Relaxed structures: Ga5AlN6

In Ga5AlN6, one N atom in 24 (site 2 of 6) was replaced by C or P. All runs used one cell of 48 atoms, in which the atoms and the lattice relaxed.

C substituting for N (site 2 of 6) in Ga5AlN6 (P3m1), 1 in 24, relaxed in PBEsol (VASP):
{"group": "P3m1", "cell": {"a": 6.339, "c": 15.533}, "sites": [["Al", "1c", "2/3", "1/3", 0.5], ["Al", "3d", 0.1665, 0.3331, 0.4996], ["C", "1a", 0, 0, 0.1242], ["Ga", "1a", 0, 0, 0.3358], ["Ga", "1a", 0, 0, 0.6639], ["Ga", "1a", 0, 0, 0.999], ["Ga", "1c", "2/3", "1/3", 0.1677], ["Ga", "1c", "2/3", "1/3", 0.8316], ["Ga", "3d", 0.0011, 0.5006, 0.9992], ["Ga", "3d", 0.1665, 0.333, 0.1695], ["Ga", "3d", 0.167, 0.334, 0.8308], ["Ga", "3d", 0.5001, 0.0002, 0.6638], ["Ga", "3d", 0.5003, 0.0006, 0.3369], ["N", "1a", 0, 0, 0.4622], ["N", "1a", 0, 0, 0.7896], ["N", "1c", "2/3", "1/3", 0.2939], ["N", "1c", "2/3", "1/3", 0.6217], ["N", "1c", "2/3", "1/3", 0.9581], ["N", "3d", 0.0006, 0.5003, 0.1259], ["N", "3d", 0.1666, 0.3333, 0.6216], ["N", "3d", 0.1676, 0.3352, 0.956], ["N", "3d", 0.1678, 0.3355, 0.2953], ["N", "3d", 0.5002, 0.0005, 0.4628], ["N", "3d", 0.5003, 0.0007, 0.7894]]}

P substituting for N (site 2 of 6) in Ga5AlN6 (P3m1), 1 in 24, relaxed in PBEsol (VASP):
{"group": "P3m1", "cell": {"a": 6.394, "c": 15.617}, "sites": [["Al", "1c", "2/3", "1/3", 0.5012], ["Al", "3d", 0.1661, 0.3322, 0.5003], ["Ga", "1a", 0, 0, 0.3358], ["Ga", "1a", 0, 0, 0.6639], ["Ga", "1a", 0, 0, 0.9794], ["Ga", "1c", "2/3", "1/3", 0.1682], ["Ga", "1c", "2/3", "1/3", 0.8313], ["Ga", "3d", 0.0019, 0.501, 0.9992], ["Ga", "3d", 0.1692, 0.3384, 0.8276], ["Ga", "3d", 0.1803, 0.3605, 0.1746], ["Ga", "3d", 0.5005, 0.001, 0.6627], ["Ga", "3d", 0.5012, 0.0024, 0.34], ["N", "1a", 0, 0, 0.4626], ["N", "1a", 0, 0, 0.7897], ["N", "1c", "2/3", "1/3", 0.2956], ["N", "1c", "2/3", "1/3", 0.6219], ["N", "1c", "2/3", "1/3", 0.9585], ["N", "3d", 0.0005, 0.5002, 0.1266], ["N", "3d", 0.1664, 0.3327, 0.6219], ["N", "3d", 0.1694, 0.3388, 0.2995], ["N", "3d", 0.1707, 0.3415, 0.9521], ["N", "3d", 0.5005, 0.001, 0.465], ["N", "3d", 0.5012, 0.0025, 0.7876], ["P", "1a", 0, 0, 0.1211]]}
